Relaxed structures: Cd2ZnS2Se

In Cd2ZnS2Se, every Zn atom was replaced by Be, Mg or Hg. Each began in the structure of Cd2ZnS2Se, and the atoms and the lattice relaxed within its symmetry.

Cd2ZnS2Se (Imm2), relaxed in vdW-DF (SIESTA):
{"group": "Imm2", "cell": {"a": 4.232, "b": 12.595, "c": 6.014}, "sites": [["Cd", "4d", 0, 0.3312, 0.9917], ["S", "4d", 0, 0.1599, 0.2376], ["Se", "2b", 0, 0.5, 0.2757], ["Zn", "2a", 0, 0, 0.0158]]}

Cd2BeS2Se (Imm2), relaxed in r2SCAN (VASP):
{"group": "Imm2", "cell": {"a": 3.946, "b": 11.773, "c": 5.754}, "sites": [["Be", "2a", 0, 0, 0.9795], ["Cd", "4d", 0, 0.3361, 0.0061], ["S", "4d", 0, 0.1492, 0.7822], ["Se", "2b", 0, 0.5, 0.6939]]}

Cd2HgS2Se (Imm2), relaxed in vdW-DF (SIESTA):
{"group": "Imm2", "cell": {"a": 4.347, "b": 13.047, "c": 6.157}, "sites": [["Cd", "4d", 0, 0.3276, 0.0087], ["Hg", "2a", 0, 0, 0.9834], ["S", "4d", 0, 0.1699, 0.7464], ["Se", "2b", 0, 0.5, 0.7563]]}
